Relaxed structures: YWN3

Hydrostatic pressure was applied to YWN3. The atoms and the lattice relaxed at each pressure.

YWN3 (R3c), relaxed in TM (VASP):
{"group": "R3c", "cell": {"a": 5.56, "c": 13.657}, "sites": [["N", "18b", 0.0039, 0.4193, 0.0313], ["W", "6a", 0, 0, 0.2593], ["Y", "6a", 0, 0, 0.0035]]}

YWN3 (R3c), at 2.5 GPa, relaxed in r2SCAN (our DFT code):
{"group": "R3c", "cell": {"a": 5.529, "c": 13.659}, "sites": [["N", "18b", 0.0861, 0.337, 0.3017], ["W", "6a", 0, 0, 0.2402], ["Y", "6a", 0, 0, 0.4978]]}

YWN3 (R3c), at 2.5 GPa, relaxed in PBEsol (our DFT code):
{"group": "R3c", "cell": {"a": 5.509, "c": 13.489}, "sites": [["N", "18b", 0.0054, 0.4196, 0.0308], ["W", "6a", 0, 0, 0.2611], ["Y", "6a", 0, 0, 0.0033]]}

YWN3 (R3c), at 2.5 GPa, relaxed in TM (VASP):
{"group": "R3c", "cell": {"a": 5.546, "c": 13.55}, "sites": [["N", "18b", 0.0043, 0.4195, 0.0309], ["W", "6a", 0, 0, 0.2596], ["Y", "6a", 0, 0, 0.0047]]}

YWN3 (R3c), at 5 GPa, relaxed in r2SCAN (our DFT code):
{"group": "R3c", "cell": {"a": 5.515, "c": 13.555}, "sites": [["N", "18b", 0.0041, 0.4196, 0.0312], ["W", "6a", 0, 0, 0.26], ["Y", "6a", 0, 0, 0.0034]]}

YWN3 (R3c), at 5 GPa, relaxed in PBEsol (our DFT code):
{"group": "R3c", "cell": {"a": 5.496, "c": 13.395}, "sites": [["N", "18b", 0.0057, 0.4196, 0.0304], ["W", "6a", 0, 0, 0.2613], ["Y", "6a", 0, 0, 0.0044]]}

YWN3 (R3c), at 5 GPa, relaxed in TM (VASP):
{"group": "R3c", "cell": {"a": 5.531, "c": 13.456}, "sites": [["N", "18b", 0.0047, 0.4195, 0.0305], ["W", "6a", 0, 0, 0.2597], ["Y", "6a", 0, 0, 0.0057]]}

YWN3 (R3c), at 10 GPa, relaxed in r2SCAN (our DFT code):
{"group": "R3c", "cell": {"a": 5.489, "c": 13.377}, "sites": [["N", "18b", 0.0048, 0.4197, 0.0304], ["W", "6a", 0, 0, 0.2604], ["Y", "6a", 0, 0, 0.0054]]}

YWN3 (R3c), at 10 GPa, relaxed in PBEsol (our DFT code):
{"group": "R3c", "cell": {"a": 5.472, "c": 13.23}, "sites": [["N", "18b", 0.0063, 0.4194, 0.0297], ["W", "6a", 0, 0, 0.2615], ["Y", "6a", 0, 0, 0.0062]]}

YWN3 (R3c), at 10 GPa, relaxed in TM (VASP):
{"group": "R3c", "cell": {"a": 5.505, "c": 13.293}, "sites": [["N", "18b", 0.0054, 0.4194, 0.0298], ["W", "6a", 0, 0, 0.26], ["Y", "6a", 0, 0, 0.0073]]}
